CsKAgBiI2Br4 (I-4m2)

This crystal was built from Cs2AgBiBr6 (Fm-3m) by replacing 50% of the Cs by K in an ordered pattern, then replacing 33.3% of the Br by I in an ordered pattern.

The geometry is from PBEsol (VASP, 450 eV cutoff) under symmetry constraints. Single-point runs followed with the hybrid HSE06@PBE (GPAW). Values from the machine-learned potential PET-OMAD-S follow a separate relaxation.

Computing times, on virtual CPUs of a shared server
Method | k-points | One run
PBEsol (VASP) | 4×4×4 | not given
HSE06@PBE (GPAW) | 2×2×2 | 70 s on 4 CPUs
PET-OMAD-S | n/a | under 1 s on 1 CPU
One run is the wall time to compute the 10-atom cell from scratch, at fixed geometry with those k-points, plus any analysis of its bands, orbitals and charges, which differs between methods.

A machine-learned potential finds that this structure, once disturbed, distorts and gains at least 19 meV per atom. Spin-orbit coupling is left out of the properties listed below, though the crystal holds Bi and I. The formation energy's elemental references include the Br2 molecule and the I2 molecule.

Property | PBEsol | HSE06@PBE | PET-OMAD-S
Band gap (eV) | 0.84 | 1.64 | n/a
Formation energy (eV/atom) | −1.131 | n/a | −1.107
Volume per atom (Å³) | 37.15 | n/a | 37.11
Harmonic-mean electron mass (m_e) | 0.250 | n/a | n/a

In PBEsol the gap is indirect; the valence edge is mainly I p, Ag d and Br p; the conduction edge is mainly Bi p and Ag s.

At 0 K, PET-OMAD-S finds it unstable, with imaginary vibration at the zone centre (down to 45i cm⁻¹).

{"space_group": "I-4m2 (No. 119)", "abc_angstrom": [7.923, 7.923, 11.837], "angles": [90, 90, 90], "sites": [["Br", "8g", 0.2533, 0.2533, 0], ["I", "4e", 0, 0, 0.2572], ["Ag", "2b", 0, 0, 0.5], ["K", "2c", 0, 0.5, 0.25], ["Cs", "2d", 0.5, 0, 0.25], ["Bi", "2a", 0, 0, 0]]}